Relaxed structures: In3GaSe3S

A uniaxial stress strained In3GaSe3S along [001]. Positive strain is tensile. Indices refer to the conventional cell of the ordered crystal (Cm). The atoms and the rest of the lattice relaxed, so that the only stress is the imposed one.

In3GaSe3S (Cm), relaxed in r2SCAN+D3(BJ) (our DFT code):
{"group": "Cm", "cell": {"a": 16.725, "b": 3.911, "c": 6.788, "beta": 97.32}, "sites": [["Ga", "2a", 0.0002, 0.5, 0.508], ["In", "2a", 0.0041, 0, 0.9972], ["In", "2a", 0.1592, 0.5, 0.5578], ["In", "2a", 0.1706, 0, 0.0497], ["S", "2a", 0.2378, 0.5, 0.9038], ["Se", "2a", 0.2409, 0, 0.4168], ["Se", "2a", 0.4259, 0, 0.7973], ["Se", "2a", 0.4344, 0.5, 0.3271]]}

In3GaSe3S (Cm), relaxed in rVV10 (our DFT code):
{"group": "Cm", "cell": {"a": 16.583, "b": 4.003, "c": 6.942, "beta": 97.49}, "sites": [["Ga", "2a", 0.0015, 0.5, 0.4929], ["In", "2a", 0.3273, 0.5, 0.9499], ["In", "2a", 0.338, 0, 0.4416], ["In", "2a", 0.4985, 0.5, 0.0029], ["S", "2a", 0.2587, 0, 0.0947], ["Se", "2a", 0.0699, 0, 0.6738], ["Se", "2a", 0.0782, 0.5, 0.2036], ["Se", "2a", 0.2547, 0.5, 0.5828]]}

In3GaSe3S (Cm), relaxed in HSE06+D3(BJ) (our DFT code):
{"group": "Cm", "cell": {"a": 16.269, "b": 3.875, "c": 6.727, "beta": 97.51}, "sites": [["Ga", "2a", 0.4985, 0, 0.5071], ["In", "2a", 0.0024, 0, 0.9964], ["In", "2a", 0.161, 0.5, 0.5589], ["In", "2a", 0.1725, 0, 0.0502], ["S", "2a", 0.2416, 0.5, 0.9055], ["Se", "2a", 0.2446, 0, 0.4181], ["Se", "2a", 0.422, 0, 0.7965], ["Se", "2a", 0.4306, 0.5, 0.3248]]}

In3GaSe3S (Cm), relaxed in LDA (CP2K):
{"group": "Cm", "cell": {"a": 16.291, "b": 3.874, "c": 6.72, "beta": 97.41}, "sites": [["Ga", "2a", 0.4992, 0, 0.5074], ["In", "2a", 0.0028, 0, 0.9967], ["In", "2a", 0.1605, 0.5, 0.5588], ["In", "2a", 0.1718, 0, 0.0496], ["S", "2a", 0.2417, 0.5, 0.905], ["Se", "2a", 0.2447, 0, 0.418], ["Se", "2a", 0.4219, 0, 0.7964], ["Se", "2a", 0.4306, 0.5, 0.3259]]}

In3GaSe3S (Cm), +0.5% uniaxial strain along [001], relaxed in r2SCAN+D3(BJ) (our DFT code):
{"group": "Cm", "cell": {"a": 16.712, "b": 3.906, "c": 6.822, "beta": 97.48}, "sites": [["Ga", "2a", 0.0002, 0.5, 0.5079], ["In", "2a", 0.0039, 0, 0.9971], ["In", "2a", 0.1594, 0.5, 0.5587], ["In", "2a", 0.1707, 0, 0.0505], ["S", "2a", 0.2377, 0.5, 0.9043], ["Se", "2a", 0.2408, 0, 0.417], ["Se", "2a", 0.4259, 0, 0.7959], ["Se", "2a", 0.4345, 0.5, 0.3263]]}

In3GaSe3S (Cm), +0.5% uniaxial strain along [001], relaxed in rVV10 (our DFT code):
{"group": "Cm", "cell": {"a": 16.568, "b": 3.998, "c": 6.976, "beta": 97.67}, "sites": [["Ga", "2a", 0.4985, 0, 0.507], ["In", "2a", 0.0013, 0, 0.997], ["In", "2a", 0.1622, 0.5, 0.5592], ["In", "2a", 0.1727, 0, 0.0509], ["S", "2a", 0.2412, 0.5, 0.9058], ["Se", "2a", 0.2452, 0, 0.4174], ["Se", "2a", 0.4218, 0, 0.7951], ["Se", "2a", 0.4301, 0.5, 0.3253]]}

In3GaSe3S (Cm), +0.5% uniaxial strain along [001], relaxed in HSE06+D3(BJ) (our DFT code):
{"group": "Cm", "cell": {"a": 16.248, "b": 3.871, "c": 6.761, "beta": 97.68}, "sites": [["Ga", "2a", 0.4984, 0, 0.507], ["In", "2a", 0.0022, 0, 0.9964], ["In", "2a", 0.1612, 0.5, 0.5597], ["In", "2a", 0.1725, 0, 0.051], ["S", "2a", 0.2416, 0.5, 0.9062], ["Se", "2a", 0.2445, 0, 0.4183], ["Se", "2a", 0.422, 0, 0.7951], ["Se", "2a", 0.4306, 0.5, 0.324]]}

In3GaSe3S (Cm), +0.5% uniaxial strain along [001], relaxed in LDA (CP2K):
{"group": "Cm", "cell": {"a": 16.271, "b": 3.869, "c": 6.754, "beta": 97.57}, "sites": [["Ga", "2a", 0.4992, 0, 0.5073], ["In", "2a", 0.0025, 0, 0.9967], ["In", "2a", 0.1607, 0.5, 0.5596], ["In", "2a", 0.1718, 0, 0.0504], ["S", "2a", 0.2417, 0.5, 0.9055], ["Se", "2a", 0.2447, 0, 0.4182], ["Se", "2a", 0.4219, 0, 0.795], ["Se", "2a", 0.4306, 0.5, 0.325]]}

In3GaSe3S (Cm), +1% uniaxial strain along [001], relaxed in r2SCAN+D3(BJ) (our DFT code):
{"group": "Cm", "cell": {"a": 16.693, "b": 3.901, "c": 6.856, "beta": 97.63}, "sites": [["Ga", "2a", 0.4998, 0, 0.4922], ["In", "2a", 0.3293, 0.5, 0.9488], ["In", "2a", 0.3403, 0, 0.4405], ["In", "2a", 0.4964, 0.5, 0.0029], ["S", "2a", 0.2623, 0, 0.0953], ["Se", "2a", 0.0655, 0, 0.6745], ["Se", "2a", 0.0741, 0.5, 0.2053], ["Se", "2a", 0.2592, 0.5, 0.583]]}

In3GaSe3S (Cm), +1% uniaxial strain along [001], relaxed in rVV10 (our DFT code):
{"group": "Cm", "cell": {"a": 16.543, "b": 3.993, "c": 7.011, "beta": 97.84}, "sites": [["Ga", "2a", 0.4984, 0, 0.5068], ["In", "2a", 0.001, 0, 0.9969], ["In", "2a", 0.1624, 0.5, 0.5601], ["In", "2a", 0.1728, 0, 0.0516], ["S", "2a", 0.2413, 0.5, 0.9064], ["Se", "2a", 0.2453, 0, 0.4177], ["Se", "2a", 0.4217, 0, 0.7938], ["Se", "2a", 0.4301, 0.5, 0.3244]]}

In3GaSe3S (Cm), +1% uniaxial strain along [001], relaxed in HSE06+D3(BJ) (our DFT code):
{"group": "Cm", "cell": {"a": 16.239, "b": 3.865, "c": 6.794, "beta": 97.82}, "sites": [["Ga", "2a", 0.4985, 0, 0.5069], ["In", "2a", 0.0019, 0, 0.9964], ["In", "2a", 0.1614, 0.5, 0.5606], ["In", "2a", 0.1725, 0, 0.0518], ["S", "2a", 0.2415, 0.5, 0.9066], ["Se", "2a", 0.2445, 0, 0.4183], ["Se", "2a", 0.4221, 0, 0.7939], ["Se", "2a", 0.4307, 0.5, 0.3232]]}

In3GaSe3S (Cm), +1% uniaxial strain along [001], relaxed in LDA (CP2K):
{"group": "Cm", "cell": {"a": 16.253, "b": 3.864, "c": 6.787, "beta": 97.74}, "sites": [["Ga", "2a", 0.4991, 0, 0.5071], ["In", "2a", 0.0023, 0, 0.9966], ["In", "2a", 0.1609, 0.5, 0.5605], ["In", "2a", 0.1719, 0, 0.0512], ["S", "2a", 0.2417, 0.5, 0.9061], ["Se", "2a", 0.2447, 0, 0.4184], ["Se", "2a", 0.4219, 0, 0.7936], ["Se", "2a", 0.4306, 0.5, 0.3241]]}

In3GaSe3S (Cm), +1.5% uniaxial strain along [001], relaxed in r2SCAN+D3(BJ) (our DFT code):
{"group": "Cm", "cell": {"a": 16.674, "b": 3.896, "c": 6.889, "beta": 97.77}, "sites": [["Ga", "2a", 0.0002, 0.5, 0.5076], ["In", "2a", 0.0034, 0, 0.997], ["In", "2a", 0.1599, 0.5, 0.5603], ["In", "2a", 0.1708, 0, 0.052], ["S", "2a", 0.2376, 0.5, 0.9052], ["Se", "2a", 0.2408, 0, 0.4172], ["Se", "2a", 0.4259, 0, 0.7935], ["Se", "2a", 0.4346, 0.5, 0.3248]]}

In3GaSe3S (Cm), +1.5% uniaxial strain along [001], relaxed in rVV10 (our DFT code):
{"group": "Cm", "cell": {"a": 16.522, "b": 3.989, "c": 7.046, "beta": 97.99}, "sites": [["Ga", "2a", 0.4984, 0, 0.5067], ["In", "2a", 0.0008, 0, 0.9969], ["In", "2a", 0.1626, 0.5, 0.5608], ["In", "2a", 0.1729, 0, 0.0523], ["S", "2a", 0.2413, 0.5, 0.9069], ["Se", "2a", 0.2453, 0, 0.4178], ["Se", "2a", 0.4217, 0, 0.7926], ["Se", "2a", 0.4301, 0.5, 0.3236]]}

In3GaSe3S (Cm), +1.5% uniaxial strain along [001], relaxed in HSE06+D3(BJ) (our DFT code):
{"group": "Cm", "cell": {"a": 16.22, "b": 3.86, "c": 6.828, "beta": 97.97}, "sites": [["Ga", "2a", 0.4984, 0, 0.5068], ["In", "2a", 0.0017, 0, 0.9964], ["In", "2a", 0.1617, 0.5, 0.5614], ["In", "2a", 0.1726, 0, 0.0525], ["S", "2a", 0.2414, 0.5, 0.907], ["Se", "2a", 0.2445, 0, 0.4184], ["Se", "2a", 0.422, 0, 0.7927], ["Se", "2a", 0.4308, 0.5, 0.3224]]}

In3GaSe3S (Cm), +1.5% uniaxial strain along [001], relaxed in LDA (CP2K):
{"group": "Cm", "cell": {"a": 16.229, "b": 3.859, "c": 6.821, "beta": 97.91}, "sites": [["Ga", "2a", 0.499, 0, 0.507], ["In", "2a", 0.002, 0, 0.9966], ["In", "2a", 0.1612, 0.5, 0.5613], ["In", "2a", 0.172, 0, 0.052], ["S", "2a", 0.2417, 0.5, 0.9066], ["Se", "2a", 0.2448, 0, 0.4186], ["Se", "2a", 0.4218, 0, 0.7924], ["Se", "2a", 0.4306, 0.5, 0.3232]]}

In3GaSe3S (Cm), +1.5% uniaxial strain along [001], other dimensions held, relaxed in r2SCAN+D3(BJ) (our DFT code):
{"group": "Cm", "cell": {"a": 16.729, "b": 3.911, "c": 6.889, "beta": 97.43}, "sites": [["Ga", "2a", 0.0006, 0.5, 0.5084], ["In", "2a", 0.0035, 0, 0.9976], ["In", "2a", 0.1597, 0.5, 0.5592], ["In", "2a", 0.1704, 0, 0.0509], ["S", "2a", 0.2368, 0.5, 0.9036], ["Se", "2a", 0.2402, 0, 0.4155], ["Se", "2a", 0.4265, 0, 0.7956], ["Se", "2a", 0.4353, 0.5, 0.327]]}

In3GaSe3S (Cm), +1.5% uniaxial strain along [001], other dimensions held, relaxed in rVV10 (our DFT code):
{"group": "Cm", "cell": {"a": 16.587, "b": 4.003, "c": 7.046, "beta": 97.61}, "sites": [["Ga", "2a", 0.4988, 0, 0.5074], ["In", "2a", 0.001, 0, 0.9975], ["In", "2a", 0.1625, 0.5, 0.5597], ["In", "2a", 0.1725, 0, 0.0513], ["S", "2a", 0.2404, 0.5, 0.9051], ["Se", "2a", 0.2447, 0, 0.416], ["Se", "2a", 0.4224, 0, 0.7947], ["Se", "2a", 0.4309, 0.5, 0.326]]}

In3GaSe3S (Cm), +1.5% uniaxial strain along [001], other dimensions held, relaxed in HSE06+D3(BJ) (our DFT code):
{"group": "Cm", "cell": {"a": 16.275, "b": 3.875, "c": 6.828, "beta": 97.61}, "sites": [["Ga", "2a", 0.4988, 0, 0.5074], ["In", "2a", 0.0018, 0, 0.9968], ["In", "2a", 0.1616, 0.5, 0.5604], ["In", "2a", 0.1722, 0, 0.0516], ["S", "2a", 0.2406, 0.5, 0.9054], ["Se", "2a", 0.2439, 0, 0.4168], ["Se", "2a", 0.4227, 0, 0.7946], ["Se", "2a", 0.4315, 0.5, 0.3246]]}

In3GaSe3S (Cm), +1.5% uniaxial strain along [001], other dimensions held, relaxed in LDA (CP2K):
{"group": "Cm", "cell": {"a": 16.296, "b": 3.874, "c": 6.821, "beta": 97.52}, "sites": [["Ga", "2a", 0.4995, 0, 0.5078], ["In", "2a", 0.0022, 0, 0.9972], ["In", "2a", 0.161, 0.5, 0.5601], ["In", "2a", 0.1715, 0, 0.0508], ["S", "2a", 0.2407, 0.5, 0.9048], ["Se", "2a", 0.2441, 0, 0.4166], ["Se", "2a", 0.4226, 0, 0.7946], ["Se", "2a", 0.4315, 0.5, 0.3258]]}
